Monoclinic V8Mo4Cr from first principles

The starting structure is a calculated one from the Alexandria database (agm006051862).

Method
Structure relaxed by r2SCAN in our DFT code. Also run on that structure: the hybrid HSE06 (our DFT code). Relaxed separately: PBEsol (our DFT code) and the machine-learned potential SevenNet-l3i5.

Computing times, on virtual CPUs of a shared AMD EPYC server
Method | k-points | One run
r2SCAN (our DFT code) | 9×9×4 | 2.2 min on 2 CPUs
r2SCAN (VASP) | 9×9×4 | not given
PBEsol (our DFT code) | 9×9×4 | 96 s on 1 CPU
r2SCAN+rVV10 (our DFT code) | 9×9×4 | 46 s on 2 CPUs
HSE06 (our DFT code) | 9×9×4 | 1.8 min on 12 CPUs
HSE03 (our DFT code) | 9×9×4 | 90 s on 12 CPUs
SevenNet-l3i5 | n/a | under 1 s on 1 CPU
One run is the wall time to compute the 13-atom cell from scratch, at fixed geometry with those k-points, plus any analysis of its bands, orbitals and charges, which differs between methods.

The properties listed below are for a state with no moment on Cr. HSE06 tends to make a metal's bands too wide and its moments too large, so a GGA is often nearer to measurement. The density of states is a broadened average over interpolated bands, and can be 20% or more from the value at the Fermi level itself.

Structure
data_V8Mo4Cr
_symmetry_space_group_name_H-M 'C2/m'
_symmetry_Int_Tables_number 12
_cell_length_a 9.031
_cell_length_b 4.306
_cell_length_c 9.793
_cell_angle_alpha 90
_cell_angle_beta 110.02
_cell_angle_gamma 90
loop_
_atom_site_label
_atom_site_fract_x
_atom_site_fract_y
_atom_site_fract_z
V1 0.0794 0 0.7766
V2 0.2332 0 0.3074
V3 0.3056 0 0.074
V4 0.5413 0 0.38
Cr1 0 0 0
Mo1 0.1509 0 0.5376
Mo2 0.6151 0 0.1517

Stability
At 0 K, PBEsol finds no imaginary vibration at the zone centre.

Properties
Property | r2SCAN | HSE06 | PBEsol | SevenNet-l3i5
Formation energy (eV/atom) | −0.067 | n/a | −0.086 | −0.075
Volume per atom (Å³) | 13.76 | n/a | 13.47 | 13.93
Bulk modulus (GPa) | n/a | n/a | 228 | 185
Density of states within 0.4 eV of E_F (states/eV per atom) | 1.03 | 0.84 | 1.05 | n/a
Shear modulus (GPa) | n/a | n/a | 58 | 46
Debye temperature from elasticity (K) | n/a | n/a | 380 | 341
Highest phonon at Γ (cm⁻¹) | n/a | n/a | 295 | 235

It has no band gap in r2SCAN, and the states at the Fermi level are mainly V d. It has none in HSE06 or HSE03 either.